Relaxed structures: NbOS

In NbOS, every Nb atom was replaced by Ta or W. Each began in the structure of NbOS, and the atoms and the lattice relaxed within its symmetry.

TaOS (Cmmm), unstable to distortion according to a learned potential, relaxed in PBEsol (Quantum ESPRESSO):
{"group": "Cmmm", "cell": {"a": 6.713, "b": 8.508, "c": 3.174}, "sites": [["O", "4g", 0.1904, 0.5, 0], ["S", "4j", 0, 0.214, 0.5], ["Ta", "2a", 0, 0, 0], ["Ta", "2c", 0, 0.5, 0.5]]}

WOS (Cmmm), relaxed in PBEsol (Quantum ESPRESSO):
{"group": "Cmmm", "cell": {"a": 6.914, "b": 8.405, "c": 2.914}, "sites": [["O", "4g", 0.212, 0.5, 0], ["S", "4j", 0, 0.2224, 0.5], ["W", "2a", 0, 0, 0], ["W", "2c", 0, 0.5, 0.5]]}
